Relaxed structures: Ga5PSb4

Films of Ga5PSb4 were cut with (010) or (100) faces. Each has the bulk's composition, and bare surfaces. Indices refer to the conventional cell of the ordered crystal (Imm2). On the cubic axes of the simpler crystal in which P and Sb aren't told apart, (010) is of the type {110} and (100) is of the type {110}. The in-plane lattice was held at the bulk's, and all atoms relaxed.

Ga5PSb4 (Imm2), relaxed in HSE06 (VASP):
{"group": "Imm2", "cell": {"a": 4.244, "b": 21.233, "c": 5.984}, "sites": [["Ga", "2a", 0, 0, 0.0364], ["Ga", "4d", 0, 0.2006, 0.9909], ["Ga", "4d", 0, 0.4101, 0.9899], ["P", "2b", 0, 0.5, 0.7514], ["Sb", "4d", 0, 0.0959, 0.7514], ["Sb", "4d", 0, 0.3045, 0.7489]]}

The (010) surface of Ga5PSb4 (Imm2), 10.6 Å film, relaxed in HSE06 (VASP):
10
Lattice="5.984 0 0 0 4.2448 0 0 0 21.4914" pbc="T T F"
Sb 1.356 0 6.311
Ga 2.723 2.122 6.972
Sb 4.642 2.122 8.729
Ga 0.243 0 8.768
P 1.608 0 10.746
Ga 2.902 2.122 10.746
Ga 0.243 0 12.724
Sb 4.642 2.122 12.763
Ga 2.723 2.122 14.519
Sb 1.356 0 15.181

The (010) surface of Ga5PSb4 (Imm2), 10.6 Å film, relaxed in PBEsol (VASP):
10
Lattice="5.9539 0 0 0 4.232 0 0 0 21.4914" pbc="T T F"
Sb 1.336 0 6.33
Ga 2.698 2.116 7.006
Sb 4.628 2.116 8.74
Ga 0.253 0 8.784
P 1.611 0 10.746
Ga 2.883 2.116 10.746
Ga 0.253 0 12.708
Sb 4.628 2.116 12.751
Ga 2.698 2.116 14.485
Sb 1.336 0 15.162

The (010) surface of Ga5PSb4 (Imm2), 10.6 Å film, relaxed in r2SCAN (VASP):
10
Lattice="5.9765 0 0 0 4.2453 0 0 0 21.4914" pbc="T T F"
Sb 1.355 0 6.311
Ga 2.721 2.123 6.966
Sb 4.636 2.123 8.727
Ga 0.245 0 8.769
P 1.606 0 10.746
Ga 2.895 2.123 10.746
Ga 0.245 0 12.723
Sb 4.636 2.123 12.765
Ga 2.721 2.123 14.525
Sb 1.355 0 15.181

The (100) surface of Ga5PSb4 (Imm2), 8.5 Å film, relaxed in HSE06 (VASP):
40
Lattice="5.984 0 0 0 21.2342 0 0 0 19.3479" pbc="T T F"
Sb 4.558 4.1 6.119
Sb 4.482 8.567 6.141
Sb 4.482 12.667 6.141
Sb 4.558 17.134 6.119
P 4.503 0 6.564
Ga 3.346 6.304 6.929
Ga 3.346 14.93 6.929
Ga 3.314 1.947 7.034
Ga 3.314 19.287 7.034
Ga 3.1 10.617 7.081
Ga 5.9 8.662 8.414
Ga 5.9 12.572 8.414
Ga 5.833 4.246 8.469
Ga 5.833 16.988 8.469
Sb 1.362 6.423 8.643
P 1.317 10.617 8.635
Sb 1.362 14.812 8.643
Ga 5.622 0 8.655
Sb 1.334 2.058 8.742
Sb 1.334 19.176 8.742
Sb 4.326 8.559 10.606
Sb 4.326 12.675 10.606
P 4.309 0 10.713
Sb 4.354 4.195 10.705
Ga 2.63 10.617 10.693
Sb 4.354 17.04 10.705
Ga 2.908 1.955 10.934
Ga 2.841 6.371 10.879
Ga 2.841 14.863 10.879
Ga 2.908 19.279 10.934
Ga 0.108 0 12.267
Ga 0.322 8.67 12.314
Ga 0.322 12.564 12.314
Ga 0.354 4.313 12.419
Ga 0.354 16.922 12.419
P 1.512 10.617 12.784
Sb 1.49 2.05 13.207
Sb 1.566 6.517 13.229
Sb 1.566 14.717 13.229
Sb 1.49 19.184 13.207
